Relaxed structures: U2Fe2Sn

The amount of In in U2Fe2Sn was varied, by putting it in place of one Sn atom in cells of 30 and 20 atoms. In each cell the atoms and the lattice relaxed.

U2Fe2Sn (P4/mbm), relaxed in r2SCAN:
{"group": "P4/mbm", "cell": {"a": 7.245, "c": 3.324}, "sites": [["Fe", "4g", 0.1346, 0.6346, 0], ["Sn", "2a", 0, 0, 0], ["U", "4h", 0.1655, 0.3345, 0.5]]}

In substituting for Sn in U2Fe2Sn (P4/mbm), 16.7% In, relaxed in r2SCAN:
{"group": "P4/m", "cell": {"a": 7.252, "c": 9.949}, "sites": [["Fe", "4j", 0.1363, 0.6324, 0], ["Fe", "8l", 0.1346, 0.6345, 0.3335], ["In", "1a", 0, 0, 0], ["Sn", "1c", 0.5, 0.5, 0], ["Sn", "2g", 0, 0, 0.329], ["Sn", "2h", 0.5, 0.5, 0.3346], ["U", "4k", 0.1646, 0.3329, 0.5], ["U", "8l", 0.166, 0.3358, 0.1663]]}

In substituting for Sn in U2Fe2Sn (P4/mbm), 16.7% In, relaxed in PBEsol:
{"group": "P4/m", "cell": {"a": 7.175, "c": 9.936}, "sites": [["Fe", "4j", 0.137, 0.6337, 0], ["Fe", "8l", 0.1355, 0.6354, 0.3335], ["In", "1a", 0, 0, 0], ["Sn", "1c", 0.5, 0.5, 0], ["Sn", "2g", 0, 0, 0.3293], ["Sn", "2h", 0.5, 0.5, 0.3344], ["U", "4k", 0.1633, 0.3343, 0.5], ["U", "8l", 0.1644, 0.3372, 0.1662]]}

In substituting for Sn in U2Fe2Sn (P4/mbm), 25% In, relaxed in r2SCAN:
{"group": "P4/m", "cell": {"a": 7.258, "c": 6.618}, "sites": [["Fe", "4j", 0.1359, 0.6327, 0], ["Fe", "4k", 0.135, 0.634, 0.5], ["In", "1a", 0, 0, 0], ["Sn", "1b", 0, 0, 0.5], ["Sn", "1c", 0.5, 0.5, 0], ["Sn", "1d", 0.5, 0.5, 0.5], ["U", "8l", 0.1654, 0.3352, 0.2496]]}

In substituting for Sn in U2Fe2Sn (P4/mbm), 25% In, relaxed in PBEsol:
{"group": "P4/m", "cell": {"a": 7.178, "c": 6.615}, "sites": [["Fe", "4j", 0.1367, 0.6341, 0], ["Fe", "4k", 0.1359, 0.635, 0.5], ["In", "1a", 0, 0, 0], ["Sn", "1b", 0, 0, 0.5], ["Sn", "1c", 0.5, 0.5, 0], ["Sn", "1d", 0.5, 0.5, 0.5], ["U", "8l", 0.1639, 0.3366, 0.2496]]}
